Crystal record: Ta2MoIr3 (Pmc21)

This crystal was derived from NbIr (Pmma) by replacing Nb by Mo, then replacing 66.7% of the Mo by Ta in an ordered pattern.

VASP relaxed the cell in r2SCAN, with PBE PAW potentials (Mo_sv, Ta_pv, Ir), a 450 eV cutoff, Gaussian smearing of 0.1 eV. A copy was also relaxed with PBEsol (VASP) and the machine-learned potential MACE-MPA-0.

Computing times, on virtual CPUs of a shared AMD EPYC server
Method | k-points | One run
r2SCAN (VASP) | 3×12×7 | not given
r2SCAN (GPAW) | 3×12×7 | 5.6 min on 8 CPUs
PBEsol (VASP) | 3×12×7 | not given
MS1 (VASP) | 3×12×7 | not given
LAK (VASP) | 3×12×7 | not given
MACE-MPA-0 | n/a | under 1 s on 1 CPU
One run is the wall time to compute the 12-atom cell from scratch, at fixed geometry with those k-points, plus any analysis of its bands, orbitals and charges, which differs between methods.

The density of states is a broadened average over interpolated bands, and can be 20% or more from the value at the Fermi level itself.

The crystal is orthorhombic (Pmc21). Its primitive cell in POSCAR format:
Ta2MoIr3
1.0
13.6417 0 0
0 2.8406 0
0 0 4.8153
Ta Mo Ir
4 2 6
Direct
0.2449 0 0.0362
0.7449 0 0.9638
0.9207 0 0.367
0.4207 0 0.633
0.0865 0 0.6891
0.5865 0 0.3109
0.2509 0.5 0.5341
0.7509 0.5 0.4659
0.0815 0.5 0.1911
0.9156 0.5 0.8561
0.4156 0.5 0.1439
0.5815 0.5 0.8089

Formation energy (eV/atom): r2SCAN gives −0.564, PBEsol gives −0.522, MACE-MPA-0 gives −0.487
Volume per atom (Å³): r2SCAN gives 15.55, PBEsol gives 15.27, MACE-MPA-0 gives 15.73
Bulk modulus (GPa): MACE-MPA-0 gives 289
Density of states within 0.4 eV of E_F (states/eV per atom): r2SCAN gives 0.56, PBEsol gives 0.63

It has no band gap in r2SCAN, and the states at the Fermi level are mainly Ir d and Ta d.

At 0 K, MACE-MPA-0 finds no imaginary vibration in a supercell of 48 atoms. Its r2SCAN energy of mixing from MoIr and TaIr in the Pmma structure is −26 meV/atom.